Relaxed structures: Cd3ZnSe2Te2

One point defect at a time was put into Cd3ZnSe2Te2: Zn-on-Te antisite; Cd-on-Te antisite; Zn interstitial. The perfect cell has 32 atoms. Its lattice was held, and the atoms relaxed.

Cd3ZnSe2Te2 (Amm2), relaxed in HSE06:
{"group": "Amm2", "cell": {"a": 4.4, "b": 8.877, "c": 12.492}, "sites": [["Cd", "2b", 0.5, 0, 0.4916], ["Cd", "4d", 0, 0.2464, 0.7592], ["Se", "2a", 0, 0, 0.3731], ["Se", "2a", 0, 0, 0.8855], ["Te", "4e", 0.5, 0.2411, 0.1193], ["Zn", "2b", 0.5, 0, 0.9927]]}

A neutral Zn-on-Te antisite in Cd3ZnSe2Te2 (Amm2), 32-atom cell, relaxed in HSE06:
32
Lattice="0 -8.8767 0 8.7999 -4.4384 6.2462 -8.7999 4.4384 6.2462" pbc="T T T"
Te 2.2 -2.147 1.685
Cd -0.28 -2.163 3.115
Cd -4.412 -6.645 3.247
Cd -0.011 -6.556 3.16
Cd 4.411 -6.556 3.16
Se -0.065 -8.81 4.607
Se 4.465 -8.81 4.607
Se -0.066 -4.346 4.666
Se 4.466 -4.346 4.666
Se -4.412 0.003 4.717
Se -4.395 -4.57 4.954
Cd 2.2 -9.247 5.781
Zn 2.2 -4.533 5.846
Cd 6.612 -8.802 6.218
Zn -2.108 -4.487 6.179
Zn 6.508 -4.487 6.179
Cd -6.6 0.105 6.209
Cd -2.212 0.075 6.218
Zn -6.6 -4.56 6.265
Zn 2.2 -6.215 7.56
Te 6.562 -11.175 7.71
Te 2.2 -2.361 7.697
Te -6.6 -2.295 7.697
Te -2.162 -2.299 7.71
Te -1.741 -6.556 7.84
Te 6.141 -6.556 7.84
Cd -4.12 -6.601 9.361
Cd 0.012 -2.207 9.493
Cd 0.659 -6.814 9.788
Cd 3.741 -6.814 9.788
Se 0.012 -4.435 10.963
Se -0.005 -0.132 11.2

A neutral Zn-on-Te antisite in Cd3ZnSe2Te2 (Amm2), 32-atom cell, relaxed in PBEsol:
32
Lattice="0 -8.7801 0 8.7091 -4.3901 6.1698 -8.7091 4.3901 6.1698" pbc="T T T"
Te 2.177 -2.122 1.665
Cd -0.007 -6.481 3.126
Cd 4.362 -6.481 3.126
Cd -0.259 -2.127 3.109
Cd -4.371 2.197 3.201
Se -0.067 -8.694 4.58
Se 4.421 -8.694 4.58
Se -0.061 -4.303 4.636
Se 4.415 -4.303 4.636
Se -4.372 -0.023 4.633
Se -4.35 -4.524 4.884
Cd 2.177 -8.982 5.824
Zn 2.177 -4.46 5.785
Cd 6.569 -8.695 6.147
Zn -2.104 -4.447 6.106
Zn 6.459 -4.447 6.106
Cd -6.532 0.101 6.124
Cd -2.215 0.085 6.147
Zn -6.532 -4.513 6.173
Zn 2.177 -6.265 7.368
Te 6.5 -11.058 7.609
Te 2.177 -2.354 7.579
Te -6.532 -2.279 7.593
Te -2.145 -2.278 7.609
Te -1.727 -6.478 7.765
Te 6.082 -6.478 7.765
Cd -4.096 -6.517 9.278
Cd 0.017 -2.193 9.371
Cd 0.684 -6.757 9.611
Cd 3.67 -6.757 9.611
Se 0.018 -4.414 10.803
Se -0.005 -0.134 11.054

A neutral Zn-on-Te antisite in Cd3ZnSe2Te2 (Amm2), 32-atom cell, relaxed in r2SCAN:
32
Lattice="0 -8.8615 0 8.7829 -4.4308 6.2255 -8.7829 4.4308 6.2255" pbc="T T T"
Te 2.196 -2.142 1.675
Cd -0.271 -2.149 3.124
Cd -4.404 -6.634 3.239
Cd -0.009 -6.533 3.157
Cd 4.401 -6.533 3.157
Se -0.065 -8.78 4.608
Se 4.456 -8.78 4.608
Se -0.061 -4.334 4.673
Se 4.452 -4.334 4.673
Se -4.41 -0.018 4.676
Se -4.386 -4.561 4.941
Cd 2.196 -9.163 5.815
Zn 2.196 -4.537 5.848
Cd 6.621 -8.785 6.191
Zn -6.587 -4.552 6.243
Zn -2.109 -4.48 6.16
Zn 6.5 -4.48 6.16
Cd -6.587 0.101 6.179
Cd -2.229 0.077 6.191
Zn 2.196 -6.247 7.502
Te 6.553 -11.16 7.679
Te 2.196 -2.371 7.663
Te -6.587 -2.298 7.667
Te -2.162 -2.298 7.679
Te -1.745 -6.542 7.814
Te 6.136 -6.542 7.814
Cd -4.12 -6.58 9.349
Cd 0.012 -2.203 9.465
Cd 0.679 -6.821 9.71
Cd 3.713 -6.821 9.71
Se 0.019 -4.448 10.902
Se -0.005 -0.13 11.167

A neutral Cd-on-Te antisite in Cd3ZnSe2Te2 (Amm2), 32-atom cell, relaxed in HSE06:
32
Lattice="0 -8.8767 0 8.7999 -4.4384 6.2462 -8.7999 4.4384 6.2462" pbc="T T T"
Te 2.2 -2.145 1.707
Cd -0.296 -2.154 3.103
Cd -0.015 -6.565 3.151
Cd 4.415 -6.565 3.151
Cd -4.417 2.224 3.231
Cd -5.071 -2.37 3.639
Se -0.076 -8.812 4.596
Se 4.476 -8.812 4.596
Se -0.082 -4.343 4.643
Se 4.482 -4.343 4.643
Se -4.407 0.023 4.74
Se -4.387 -4.6 4.971
Cd 2.2 -9.163 5.79
Zn 2.2 -4.457 5.75
Cd 6.602 -8.784 6.228
Zn -2.108 -4.499 6.19
Zn 6.508 -4.499 6.19
Cd -6.6 0.119 6.224
Cd -2.202 0.092 6.228
Zn -6.6 -4.575 6.273
Cd 2.2 -6.381 7.461
Te 6.558 -11.172 7.7
Te 2.2 -2.359 7.659
Te -6.6 -2.298 7.69
Te -2.158 -2.296 7.7
Te -1.716 -6.551 7.855
Te 6.116 -6.551 7.855
Cd -4.104 -6.592 9.349
Cd 0.017 -2.214 9.477
Cd 0.671 -6.808 9.885
Se 0.007 -4.416 10.986
Se -0.013 -0.162 11.217

A neutral Cd-on-Te antisite in Cd3ZnSe2Te2 (Amm2), 32-atom cell, relaxed in PBEsol:
32
Lattice="0 -8.7801 0 8.7091 -4.3901 6.1698 -8.7091 4.3901 6.1698" pbc="T T T"
Te 2.177 -2.122 1.69
Cd -0.007 -6.499 3.112
Cd 4.362 -6.499 3.112
Cd -0.289 -2.14 3.078
Cd -4.368 2.196 3.187
Se -0.081 -8.718 4.546
Se 4.435 -8.718 4.546
Se -0.072 -4.309 4.613
Se 4.427 -4.309 4.613
Se -4.359 0.008 4.663
Se -4.338 -4.553 4.909
Zn 2.177 -4.352 5.699
Cd 2.177 -8.946 5.782
Zn -2.097 -4.46 6.122
Zn 6.452 -4.46 6.122
Cd -6.532 0.121 6.134
Cd 6.544 -8.674 6.154
Zn -6.532 -4.529 6.185
Cd -2.189 0.106 6.154
Cd 2.177 -6.369 7.309
Te 6.497 -11.053 7.596
Te -6.532 -2.278 7.578
Te -2.143 -2.272 7.596
Te 2.177 -2.334 7.554
Te -1.681 -6.477 7.782
Te 6.036 -6.477 7.782
Cd -4.065 -6.53 9.248
Cd 0.014 -2.194 9.357
Cd 0.698 -6.743 9.734
Cd 3.657 -6.743 9.734
Se 0.005 -4.382 10.833
Se -0.016 -0.163 11.079

A neutral Cd-on-Te antisite in Cd3ZnSe2Te2 (Amm2), 32-atom cell, relaxed in r2SCAN:
32
Lattice="0 -8.8615 0 8.7829 -4.4308 6.2255 -8.7829 4.4308 6.2255" pbc="T T T"
Te 2.196 -2.143 1.701
Cd -0.013 -6.551 3.146
Cd 4.405 -6.551 3.146
Cd -0.293 -2.153 3.106
Cd -4.407 2.22 3.22
Se -0.078 -8.794 4.588
Se 4.47 -8.794 4.588
Se -0.077 -4.339 4.652
Se 4.468 -4.339 4.652
Se -4.403 0.007 4.703
Se -4.377 -4.596 4.962
Zn 2.196 -4.428 5.748
Cd 2.196 -9.056 5.817
Cd 6.605 -8.762 6.201
Zn -2.111 -4.494 6.176
Zn 6.502 -4.494 6.176
Cd -6.587 0.118 6.193
Cd -2.214 0.1 6.201
Zn -6.587 -4.571 6.255
Cd 2.196 -6.407 7.392
Te 2.196 -2.355 7.621
Te 6.55 -11.155 7.665
Te -6.587 -2.301 7.657
Te -2.159 -2.294 7.665
Te -1.71 -6.538 7.834
Te 6.101 -6.538 7.834
Cd -4.098 -6.583 9.332
Cd 0.016 -2.211 9.446
Cd 0.699 -6.813 9.824
Cd 3.692 -6.813 9.824
Se 0.011 -4.423 10.929
Se -0.015 -0.165 11.188

A neutral Zn interstitial in Cd3ZnSe2Te2 (Amm2), 32-atom cell, relaxed in HSE06:
{"group": "Imm2", "cell": {"a": 8.877, "b": 17.6, "c": 12.492}, "sites": [["Cd", "2a", 0, 0, 0.5072], ["Cd", "2b", 0, 0.5, 0.5055], ["Cd", "4d", 0, 0.2509, 0.506], ["Cd", "8e", 0.2446, 0.3701, 0.2347], ["Cd", "8e", 0.2471, 0.3761, 0.7465], ["Se", "4d", 0, 0.1183, 0.124], ["Se", "4d", 0, 0.1258, 0.6244], ["Se", "4d", 0, 0.3547, 0.109], ["Se", "4d", 0, 0.376, 0.6258], ["Te", "4c", 0.2347, 0.5, 0.888], ["Te", "4c", 0.2368, 0, 0.876], ["Te", "8e", 0.239, 0.2482, 0.8813], ["Zn", "2a", 0, 0, 0.0155], ["Zn", "2b", 0, 0.5, 0.0223], ["Zn", "2b", 0, 0.5, 0.227], ["Zn", "4d", 0, 0.2343, 0.0094]]}

A neutral Zn interstitial in Cd3ZnSe2Te2 (Amm2), 32-atom cell, relaxed in PBEsol:
{"group": "Imm2", "cell": {"a": 8.78, "b": 17.418, "c": 12.34}, "sites": [["Cd", "2a", 0, 0, 0.5062], ["Cd", "2b", 0, 0.5, 0.5044], ["Cd", "4d", 0, 0.2502, 0.5069], ["Cd", "8e", 0.2423, 0.3722, 0.2348], ["Cd", "8e", 0.2473, 0.3758, 0.7464], ["Se", "4d", 0, 0.1197, 0.124], ["Se", "4d", 0, 0.1251, 0.6253], ["Se", "4d", 0, 0.3575, 0.1057], ["Se", "4d", 0, 0.376, 0.6255], ["Te", "4c", 0.2336, 0.5, 0.8878], ["Te", "4c", 0.234, 0, 0.8782], ["Te", "8e", 0.2394, 0.2474, 0.8808], ["Zn", "2a", 0, 0, 0.0183], ["Zn", "2b", 0, 0.5, 0.0232], ["Zn", "2b", 0, 0.5, 0.2306], ["Zn", "4d", 0, 0.235, 0.0076]]}

A neutral Zn interstitial in Cd3ZnSe2Te2 (Amm2), 32-atom cell, relaxed in r2SCAN:
{"group": "Imm2", "cell": {"a": 8.862, "b": 17.566, "c": 12.451}, "sites": [["Cd", "2a", 0, 0, 0.5069], ["Cd", "2b", 0, 0.5, 0.5061], ["Cd", "4d", 0, 0.2508, 0.5067], ["Cd", "8e", 0.243, 0.3701, 0.2339], ["Cd", "8e", 0.2479, 0.3764, 0.7467], ["Se", "4d", 0, 0.1178, 0.1227], ["Se", "4d", 0, 0.1256, 0.6249], ["Se", "4d", 0, 0.3536, 0.1077], ["Se", "4d", 0, 0.376, 0.6264], ["Te", "4c", 0.2328, 0.5, 0.8896], ["Te", "4c", 0.2375, 0, 0.8755], ["Te", "8e", 0.2388, 0.248, 0.8817], ["Zn", "2a", 0, 0, 0.014], ["Zn", "2b", 0, 0.5, 0.0258], ["Zn", "2b", 0, 0.5, 0.2267], ["Zn", "4d", 0, 0.2336, 0.0087]]}
